Computed properties of Rb2K3Cl5 (C2/m)

The starting structure is that of KCl (Pm-3m), with 2/5 of the K replaced by Rb in one ordered arrangement.

The geometry is from PBEsol (GPAW, 500 eV cutoff) under symmetry constraints. Single-point runs followed with the hybrid PBE0@PBE (GPAW). Values from the machine-learned potential SevenNet-0+D3(BJ) follow a separate relaxation.

Computing times, on virtual CPUs of a shared server
Method | k-points | One run
PBEsol (GPAW) | 5×5×4 | 8 min on 4 CPUs
PBE0@PBE (GPAW) | 3×3×2 | 5.7 min on 2 CPUs
SevenNet-0+D3(BJ) | n/a | under 1 s on 1 CPU
One run is the wall time to compute the 10-atom cell from scratch, at fixed geometry with those k-points, plus any analysis of its bands, orbitals and charges, which differs between methods.

The PBE0@PBE k-mesh misses a band edge, which was reached by a step of 0.10 eV along the PBEsol bands.

The crystal is monoclinic (C2/m). Its primitive cell in extended XYZ format, in Å:
10
Lattice="-8.4771 0.0017 -0.0023 -6.7932 -5.0708 -0.0023 1.6995 0.5641 6.3382" pbc="T T T"
Cl -1.646 -0.546 5.077
Cl -5.152 -1.71 3.821
Cl -8.418 -2.795 2.512
Cl -11.925 -3.959 1.257
Cl 0 0 0
K -7.612 -2.527 5.692
K 0.85 0.282 3.169
K -5.959 -1.978 0.641
Rb -11.027 -3.661 4.432
Rb -2.544 -0.844 1.901

Property | Method and value
Band gap (eV) | PBEsol gives 4.97, PBE0@PBE gives 7.24
Formation energy (eV/atom) | PBEsol gives −1.951, SevenNet-0+D3(BJ) gives −2.108
Volume per atom (Å³) | PBEsol gives 27.25, SevenNet-0+D3(BJ) gives 28.20
Bulk modulus (GPa) | SevenNet-0+D3(BJ) gives 22
Harmonic-mean electron mass (m_e) | PBEsol gives 0.376

In PBEsol the gap is indirect; the valence edge is mainly Cl p; the conduction edge is mainly Cl s, Rb s and K s.

At 0 K, SevenNet-0+D3(BJ) finds no imaginary vibration in a supercell of 80 atoms.